Crystal record: Li2LaYTe4 (P2/m)

The starting structure is a calculated one from the Alexandria database (agm004816796).

Structure relaxed by r2SCAN in our DFT code. Also run on that structure: the hybrid HSE06 (VASP). Relaxed separately: PBEsol (our DFT code) and the machine-learned potential PET-MAD-S 1.6.

Computing times, on virtual CPUs of a shared AMD EPYC server
Method | k-points | One run
r2SCAN (our DFT code) | 4×6×4 | 56 s on 1 CPU
PBEsol (our DFT code) | 4×6×4 | 39 s on 1 CPU
TASK (VASP) | 4×6×4 | not given
mBJ (VASP) | 4×6×4 | not given
HSE06 (VASP) | 2×4×2 | not given
DD-RSH-CAM (VASP) | 2×4×2 | not given
PET-MAD-S 1.6 | n/a | under 1 s on 1 CPU
One run is the wall time to compute the 8-atom cell from scratch, at fixed geometry with those k-points, plus any analysis of its bands, orbitals and charges, which differs between methods. One run of DD-RSH-CAM (VASP) leaves out the run for its permittivity.

Spin-orbit coupling is left out of the properties listed below, though the crystal holds Te.

The crystal is monoclinic (P2/m). Its primitive cell in POSCAR format:
Li2LaYTe4
1.0
7.5487 0 0.0058
0 4.4565 0
-2.6322 0 7.2634
Li Y Te La
2 1 4 1
Direct
0 0 0
0 0.5 0.5
0.5 0 0.5
0.2402 0 0.7361
0.7598 0 0.2639
0.2455 0.5 0.2587
0.7545 0.5 0.7413
0.5 0.5 0

Li has 6 Te at 3.04 to 3.16 Å; La has 6 Te at 3.20 to 3.21 Å; Y has 6 Te at 3.10 to 3.11 Å.

Band gap (eV): r2SCAN gives 1.41, HSE06 gives 1.65, PBEsol gives 0.82
Formation energy (eV/atom): r2SCAN gives −1.571, PBEsol gives −1.323, PET-MAD-S 1.6 gives −1.576
Volume per atom (Å³): r2SCAN gives 30.55, PBEsol gives 28.89, PET-MAD-S 1.6 gives 30.01
Mean static permittivity: r2SCAN gives 22.8
Bulk modulus (GPa): PBEsol gives 35, PET-MAD-S 1.6 gives 32
Harmonic-mean hole mass (m_e): r2SCAN gives 0.62, PBEsol gives 0.52
Mean electronic permittivity: r2SCAN gives 7.25
Shear modulus (GPa): PBEsol gives 19, PET-MAD-S 1.6 gives 17

In r2SCAN the gap is nearly direct; the valence edge is mainly Te p; the conduction edge is mainly Y d and La d. TASK in the program VASP disagrees on the band gap, giving 2.08 eV.

At 0 K, r2SCAN finds no imaginary vibration at the zone centre.